Sc3Zr2Co (P63/mmc)

The starting structure is that of Zr2V3Ru (P63/mmc), with Ru replaced by Co, and V replaced by Sc.

VASP relaxed the atoms and the lattice in PBE, with PBE PAW potentials (Sc_sv, Co, Zr_sv), a 520 eV cutoff, Gaussian smearing of 0.1 eV and 5×5×4 k-points along the computed cell's own vectors. The spins are collinear and spin–orbit coupling is left out, so no moment has an orbital part. An atom's moment is the part within a sphere round it, so the atoms' moments needn't add up to the cell's.

Computing times, on virtual CPUs of a shared Intel Xeon server
Method | k-points | Work | Runs | Total CPU time
PBE (VASP) | 5×5×4 | 1 cell of 12 atoms, relaxed | 7 | 9.9 h
A total includes any relaxation, mostly from another method's geometry, and further runs for band edges, spin states, other properties or references, whose cells and meshes can differ.

The atoms moved far, or the cell changed much in shape, as it relaxed. So its bonds may not be those of the starting structure. The PBE formation energy is against the pure elements, each relaxed by the same method, and has no fitted corrections. In a test on known compounds, such values lay typically 0.05 eV per atom from measured enthalpies, and over 0.18 in one case of ten. It doesn't show whether the crystal is stable against other compounds.

The crystal is hexagonal (P63/mmc). Its 12-atom cell in JSON:
{"lattice_angstrom": [[6.1462, 0.0, 0.0], [-3.0731, 5.3228, 0.0], [0.0, 0.0, 7.6822]], "species": ["Sc", "Sc", "Sc", "Sc", "Sc", "Sc", "Co", "Co", "Zr", "Zr", "Zr", "Zr"], "fractional": [[0.1647, 0.3294, 0.75], [0.6706, 0.8353, 0.75], [0.1647, 0.8353, 0.75], [0.8353, 0.6706, 0.25], [0.3294, 0.1647, 0.25], [0.8353, 0.1647, 0.25], [0.0, 0.0, 0.0], [0.0, 0.0, 0.5], [0.6667, 0.3333, 0.925], [0.3333, 0.6667, 0.075], [0.3333, 0.6667, 0.425], [0.6667, 0.3333, 0.575]]}

Spin moments in μB, in the same order of atoms:
PBE: 0.00 0.00 0.00 0.00 0.00 0.00 0.00 0.00 0.00 0.00 0.00 0.00

Property | Method and value
Net spin moment of the 12-atom cell | PBE gives 0.00 μB
Formation energy | PBE gives 0.000 eV/atom
Volume | PBE gives 20.94 Å³ per atom

In PBE the state given has no atom with a moment of 0.1 μB or more, and no gap or one of under 0.1 eV. Its spins started with sizes of 2.5 μB on Co. The crystal was first relaxed from a start with parallel spins, and two other patterns of signs were then tried at that geometry. Both ended with much the same moments as the first. An order that wasn't tried may lie lower. The relaxation kept the symmetry of the atoms and their starting spins. Any distortions of under 0.02 Å were then averaged out.